Relaxed structures: Sr2Au3Sn4Ge

In Sr2Au3Sn4Ge, one Au atom in 9 (5-fold site) was replaced by Cu, Ag or Pt. All runs used one cell of 30 atoms, in which the atoms and the lattice relaxed.

Sr2Au3Sn4Ge (C222), relaxed in r2SCAN:
{"group": "C222", "cell": {"a": 6.699, "b": 6.709, "c": 11.32}, "sites": [["Au", "2a", 0, 0, 0], ["Au", "4k", 0.25, 0.25, 0.6351], ["Ge", "2b", 0, 0.5, 0], ["Sn", "2c", 0, 0.5, 0.5], ["Sn", "2d", 0, 0, 0.5], ["Sn", "4k", 0.25, 0.25, 0.8707], ["Sr", "4k", 0.25, 0.25, 0.2445]]}

Sr2Au3Sn4Ge (C222), relaxed in PBEsol:
{"group": "C222", "cell": {"a": 6.635, "b": 6.647, "c": 11.277}, "sites": [["Au", "2a", 0, 0, 0], ["Au", "4k", 0.25, 0.25, 0.6353], ["Ge", "2b", 0, 0.5, 0], ["Sn", "2c", 0, 0.5, 0.5], ["Sn", "2d", 0, 0, 0.5], ["Sn", "4k", 0.25, 0.25, 0.8698], ["Sr", "4k", 0.25, 0.25, 0.2447]]}

Cu substituting for Au (5-fold site) in Sr2Au3Sn4Ge (C222), 1 in 9, relaxed in r2SCAN:
30
Lattice="4.7229 4.7094 0 -9.4765 4.7403 0 0 0 11.2488" pbc="T T T"
Au -4.743 4.73 0.017
Ge -2.382 7.085 -0.001
Sn 2.356 4.715 1.448
Sn -7.122 4.735 1.453
Sn -2.365 4.725 1.453
Sr -0.005 2.36 2.781
Sr -4.761 7.099 2.77
Sr -0.003 7.071 2.77
Au -7.125 4.746 4.117
Au -2.362 4.714 4.117
Au 2.356 4.715 4.115
Sn -4.743 4.73 5.627
Sn -2.382 7.085 5.632
Sn -0.006 0.044 5.676
Sn -2.323 2.362 5.681
Sn 2.313 2.357 5.681
Sn -0.005 4.675 5.676
Cu -0.005 2.36 7.012
Au -4.735 2.37 7.17
Au -4.752 7.09 7.17
Sr -7.073 4.692 8.515
Sr 2.356 4.715 8.485
Sr -2.414 4.768 8.515
Sn -0.005 2.36 9.549
Sn 0.035 7.049 9.847
Sn -4.799 7.121 9.847
Au -0.012 0.105 11.212
Ge -2.239 2.367 11.215
Ge 2.229 2.353 11.215
Au 0.001 4.615 11.212

Cu substituting for Au (5-fold site) in Sr2Au3Sn4Ge (C222), 1 in 9, relaxed in PBEsol:
30
Lattice="4.6778 4.6623 0 -9.3893 4.696 0 0 0 11.2034" pbc="T T T"
Au -4.7 4.685 0.019
Sn 2.333 4.668 1.45
Sn -7.056 4.689 1.458
Sn -2.344 4.68 1.458
Sr -0.006 2.337 2.786
Sr -4.717 7.029 2.757
Sr -0.006 7.003 2.757
Au -7.062 4.698 4.1
Au -2.339 4.672 4.1
Au 2.333 4.668 4.095
Sn -4.7 4.685 5.605
Sn -2.361 7.016 5.618
Sn -0.007 0.032 5.654
Sn -2.313 2.34 5.658
Sn 2.302 2.333 5.658
Sn -0.004 4.642 5.654
Cu -0.006 2.337 6.956
Au -4.692 2.352 7.158
Au -4.708 7.018 7.158
Sr 2.333 4.668 8.442
Sr -7.002 4.64 8.483
Sr -2.398 4.729 8.483
Sn -0.006 2.337 9.461
Sn 0.049 6.972 9.814
Sn -4.772 7.06 9.814
Au -0.009 0.125 11.163
Ge -2.186 2.345 11.168
Ge 2.175 2.329 11.168
Au -0.002 4.548 11.163
Ge -2.361 7.016 11.198

Cu substituting for Au (5-fold site) in Sr2Au3Sn4Ge (C222), 1 in 9, relaxed in HSE06:
30
Lattice="4.6821 4.6755 0 -9.3994 4.7107 0 0 0 11.4424" pbc="T T T"
Au -4.706 4.699 0.017
Ge -2.365 7.037 0.008
Sn -7.059 4.71 1.493
Sn -2.352 4.688 1.493
Sn 2.335 4.681 1.482
Sr -0.006 2.344 2.832
Sr -0.011 7.022 2.82
Sr -4.718 7.051 2.82
Au 2.335 4.681 4.149
Au -7.07 4.712 4.159
Au -2.341 4.686 4.159
Sn -4.706 4.699 5.716
Sn -2.365 7.037 5.725
Sn -0.009 0.034 5.771
Sn -2.314 2.345 5.766
Sn 2.302 2.342 5.766
Sn -0.003 4.653 5.771
Cu -0.006 2.344 7.186
Au -4.698 2.362 7.322
Au -4.713 7.036 7.322
Sr -7.021 4.666 8.648
Sr -2.39 4.732 8.648
Sr 2.335 4.681 8.622
Sn -0.006 2.344 9.742
Sn 0.026 7.008 9.998
Sn -4.755 7.065 9.998
Au -0.003 0.089 11.41
Ge -2.237 2.347 11.411
Ge 2.225 2.34 11.411
Au -0.009 4.598 11.41

Cu substituting for Au (5-fold site) in Sr2Au3Sn4Ge (C222), 1 in 9, relaxed in HISS:
30
Lattice="4.6395 4.6445 0 -9.316 4.6817 0 0 0 11.4943" pbc="T T T"
Au -4.664 4.669 0.013
Ge -2.344 6.992 0.009
Sn -6.996 4.68 1.502
Sn -2.332 4.659 1.502
Sn 2.314 4.651 1.49
Sr -0.006 2.328 2.846
Sr -4.677 7.005 2.838
Sr -0.012 6.978 2.838
Au -7.01 4.687 4.161
Au -2.318 4.652 4.161
Au 2.314 4.651 4.153
Sn -4.664 4.669 5.74
Sn -2.344 6.992 5.74
Sn -0.009 0.036 5.8
Sn -2.293 2.33 5.791
Sn 2.281 2.326 5.791
Sn -0.004 4.621 5.8
Cu -0.006 2.328 7.248
Au -4.66 2.349 7.367
Au -4.669 6.99 7.367
Sr -6.961 4.638 8.68
Sr -2.367 4.7 8.68
Sr 2.314 4.651 8.654
Sn -0.006 2.328 9.803
Sn -4.615 2.32 10.037
Sn -4.713 7.018 10.037
Au 0 0.084 11.461
Ge -2.222 2.333 11.469
Ge 2.21 2.324 11.469
Au -0.012 4.573 11.461

Ag substituting for Au (5-fold site) in Sr2Au3Sn4Ge (C222), 1 in 9, relaxed in r2SCAN:
30
Lattice="4.7311 4.7384 0 -9.476 4.7523 0 0 0 11.3454" pbc="T T T"
Ge -2.354 2.387 0.009
Ge 2.35 2.356 0.009
Au -0.017 4.739 0.009
Au -9.464 4.757 0.009
Ge -2.375 7.117 0.001
Sn -7.097 4.74 1.475
Sn 2.363 4.741 1.451
Sn -2.384 4.755 1.475
Sr -0.002 2.372 2.768
Sr -4.751 7.128 2.769
Sr 0.001 7.106 2.769
Au -7.098 4.742 4.14
Au 2.363 4.741 4.112
Au -2.382 4.754 4.14
Sn -2.384 2.371 5.662
Sn -4.74 4.748 5.673
Sn -0.002 4.758 5.666
Sn -7.097 7.124 5.662
Sn -2.375 7.117 5.665
Sn -4.748 9.475 5.666
Au -4.749 2.385 7.218
Ag -0.002 2.372 7.202
Au -4.731 7.11 7.218
Sr -7.092 4.732 8.576
Sr 2.363 4.741 8.582
Sr -2.388 4.764 8.576
Sn -4.728 2.372 9.888
Sn -0.002 2.372 9.88
Sn -4.753 7.124 9.888
Au -4.74 4.748 11.336

Ag substituting for Au (5-fold site) in Sr2Au3Sn4Ge (C222), 1 in 9, relaxed in PBEsol:
30
Lattice="4.6868 4.6902 0 -9.3891 4.7057 0 0 0 11.2997" pbc="T T T"
Ge 2.326 2.331 0.007
Ge -2.331 2.365 0.007
Au -9.377 4.714 0.007
Au -0.017 4.687 0.007
Sn -7.032 4.692 1.48
Sn -2.362 4.709 1.48
Sn 2.341 4.693 1.455
Sr -0.003 2.348 2.758
Sr 0.001 7.035 2.764
Sr -4.708 7.056 2.764
Au -7.036 4.699 4.123
Au -2.358 4.702 4.123
Au 2.341 4.693 4.097
Sn -2.356 2.346 5.644
Sn -0.002 4.704 5.644
Sn -2.354 7.046 5.644
Sn -7.038 7.055 5.644
Sn -4.706 9.388 5.644
Sn -4.697 4.701 5.651
Ag -0.003 2.348 7.172
Au -4.703 2.357 7.189
Au -4.691 7.044 7.189
Sr -7.027 4.686 8.539
Sr -2.367 4.715 8.539
Sr 2.341 4.693 8.544
Sn -0.003 2.348 9.82
Sn 0.004 7.036 9.837
Sn -4.711 7.055 9.837
Au -4.697 4.701 11.292
Ge -2.354 7.046 11.297

Ag substituting for Au (5-fold site) in Sr2Au3Sn4Ge (C222), 1 in 9, relaxed in HSE06:
30
Lattice="4.6905 4.7011 0 -9.3956 4.7157 0 0 0 11.5407" pbc="T T T"
Ge 2.332 2.34 0.011
Ge -2.337 2.366 0.011
Au -9.383 4.718 0.009
Au -0.018 4.704 0.009
Ge -2.355 7.061 0.003
Sn -7.036 4.705 1.514
Sn -2.364 4.717 1.514
Sn 2.343 4.704 1.492
Sr -0.002 2.353 2.822
Sr -4.709 7.072 2.822
Sr -0.001 7.051 2.822
Au -7.036 4.703 4.18
Au -2.364 4.718 4.18
Au 2.343 4.704 4.155
Sn -2.366 2.354 5.752
Sn -4.7 4.711 5.772
Sn -0.003 4.723 5.76
Sn -7.034 7.068 5.752
Sn -2.355 7.061 5.761
Sn -4.707 9.4 5.76
Au -4.706 2.364 7.375
Ag -0.002 2.353 7.358
Au -4.694 7.058 7.375
Sr -7.033 4.695 8.716
Sr -2.367 4.726 8.716
Sr 2.343 4.704 8.72
Sn -4.688 2.354 10.047
Sn -0.002 2.353 10.045
Sn -4.712 7.068 10.047
Au -4.7 4.711 11.532

Ag substituting for Au (5-fold site) in Sr2Au3Sn4Ge (C222), 1 in 9, relaxed in HISS:
30
Lattice="4.6495 4.6665 0 -9.3069 4.6744 0 0 0 11.6106" pbc="T T T"
Ge -2.312 2.346 0.013
Ge 2.309 2.323 0.013
Au -9.294 4.676 0.009
Au -0.016 4.668 0.009
Ge -2.33 7.005 0.006
Sn -6.969 4.665 1.527
Sn -2.34 4.678 1.527
Sn 2.323 4.668 1.505
Sr -0.001 2.335 2.844
Sr -4.663 7.015 2.843
Sr 0.003 6.995 2.843
Au -6.968 4.663 4.187
Au -2.342 4.68 4.187
Au 2.323 4.668 4.162
Sn -2.346 2.334 5.782
Sn -4.655 4.672 5.81
Sn -0.002 4.688 5.794
Sn -6.964 7.009 5.782
Sn -2.33 7.005 5.791
Sn -4.658 9.322 5.794
Au -4.661 2.342 7.442
Ag -0.001 2.335 7.418
Au -4.648 7.001 7.442
Sr -6.967 4.654 8.763
Sr -2.343 4.69 8.763
Sr 2.323 4.668 8.765
Sn -4.642 2.334 10.107
Sn -0.001 2.335 10.105
Sn -4.668 7.01 10.107
Au -4.655 4.672 11.601

Pt substituting for Au (5-fold site) in Sr2Au3Sn4Ge (C222), 1 in 9, relaxed in r2SCAN:
30
Lattice="4.7489 4.7475 0 -9.4584 4.7081 0 0 0 11.2551" pbc="T T T"
Au -4.723 4.721 0.011
Ge -2.348 7.095 0.003
Sn -7.111 4.726 1.439
Sn -2.334 4.717 1.439
Sn 2.381 4.741 1.473
Sr -4.722 2.352 2.765
Sr 0.007 2.367 2.821
Sr -4.724 7.091 2.765
Au -7.099 4.717 4.107
Au -2.347 4.726 4.107
Au 2.381 4.741 4.141
Sn -4.723 4.721 5.64
Sn -2.348 7.095 5.646
Sn 0.001 0.021 5.664
Sn -2.341 2.364 5.659
Sn 2.354 2.37 5.659
Sn 0.013 4.714 5.664
Pt 0.007 2.367 6.995
Au -4.722 2.354 7.172
Au -4.723 7.088 7.172
Sr -7.077 4.7 8.521
Sr -2.369 4.743 8.521
Sr 2.381 4.741 8.482
Sn 0.007 2.367 9.604
Sn -4.752 7.116 9.843
Sn 0.056 7.074 9.843
Au -0.024 0.083 11.225
Ge -2.265 2.342 11.238
Ge 2.278 2.393 11.238
Au 0.037 4.651 11.225

Pt substituting for Au (5-fold site) in Sr2Au3Sn4Ge (C222), 1 in 9, relaxed in PBEsol:
30
Lattice="4.7013 4.6963 0 -9.3728 4.6664 0 0 0 11.2252" pbc="T T T"
Au -4.681 4.676 0.01
Sn -7.043 4.677 1.449
Sn -2.32 4.676 1.449
Sn 2.356 4.691 1.476
Sr -4.678 2.33 2.755
Sr 0.005 2.343 2.819
Sr -4.685 7.023 2.755
Au -7.033 4.669 4.095
Au -2.33 4.684 4.095
Au 2.356 4.691 4.123
Sn 0.001 0.011 5.643
Sn -2.329 2.343 5.641
Sn 2.339 2.343 5.641
Sn -4.681 4.676 5.627
Sn 0.009 4.675 5.643
Sn -2.331 7.025 5.638
Pt 0.005 2.343 6.973
Au -4.68 2.335 7.164
Au -4.683 7.018 7.164
Sr -7.013 4.652 8.497
Sr -2.35 4.7 8.497
Sr 2.356 4.691 8.451
Sn 0.005 2.343 9.559
Sn 0.064 6.999 9.814
Sn -4.726 7.051 9.814
Au -0.019 0.089 11.199
Ge -2.226 2.324 11.211
Ge 2.236 2.362 11.211
Au 0.029 4.597 11.199
Ge -2.331 7.025 11.218

Pt substituting for Au (5-fold site) in Sr2Au3Sn4Ge (C222), 1 in 9, relaxed in HSE06:
30
Lattice="4.7141 4.7093 0 -9.4055 4.6865 0 0 0 11.4032" pbc="T T T"
Au -4.699 4.694 0.014
Ge -2.342 7.049 0
Sn -7.071 4.7 1.47
Sn -2.327 4.689 1.47
Sn 2.361 4.706 1.495
Sr -4.694 2.341 2.811
Sr -4.704 7.048 2.811
Sr 0.004 2.351 2.866
Au -7.062 4.695 4.138
Au -2.335 4.694 4.138
Au 2.361 4.706 4.166
Sn -0.002 0.023 5.741
Sn -2.327 2.349 5.739
Sn 2.335 2.353 5.739
Sn -4.699 4.694 5.714
Sn 0.009 4.679 5.741
Sn -2.342 7.049 5.722
Pt 0.004 2.351 7.111
Au -4.697 2.345 7.288
Au -4.701 7.043 7.288
Sr -7.041 4.677 8.626
Sr -2.357 4.711 8.626
Sr 2.361 4.706 8.588
Sn 0.004 2.351 9.719
Sn 0.049 7.026 9.959
Sn -4.733 7.072 9.959
Au -0.02 0.082 11.372
Ge -2.25 2.333 11.384
Ge 2.258 2.369 11.384
Au 0.027 4.62 11.372

Pt substituting for Au (5-fold site) in Sr2Au3Sn4Ge (C222), 1 in 9, relaxed in HISS:
30
Lattice="4.6777 4.6638 0 -9.3443 4.6527 0 0 0 11.4551" pbc="T T T"
Au -4.67 4.656 0.018
Ge -2.331 6.988 -0.001
Sn -7.023 4.661 1.485
Sn -2.318 4.651 1.485
Sn 2.341 4.662 1.499
Sr -4.662 2.322 2.84
Sr -4.679 6.991 2.84
Sr 0.002 2.33 2.886
Au -7.027 4.654 4.146
Au -2.314 4.658 4.146
Au 2.341 4.662 4.165
Sn -4.67 4.656 5.725
Sn -0.006 0.023 5.769
Sn -2.308 2.332 5.766
Sn 2.312 2.328 5.766
Sn 0.01 4.637 5.769
Sn -2.331 6.988 5.757
Pt 0.002 2.33 7.167
Au -4.663 2.335 7.328
Au -4.677 6.978 7.328
Sr 2.341 4.662 8.617
Sr -6.998 4.646 8.653
Sr -2.342 4.666 8.653
Sn 0.002 2.33 9.77
Sn -4.7 7.011 9.993
Sn 0.038 6.965 9.993
Au -0.014 0.078 11.428
Ge -2.244 2.32 11.431
Ge 2.247 2.341 11.431
Au 0.018 4.582 11.428
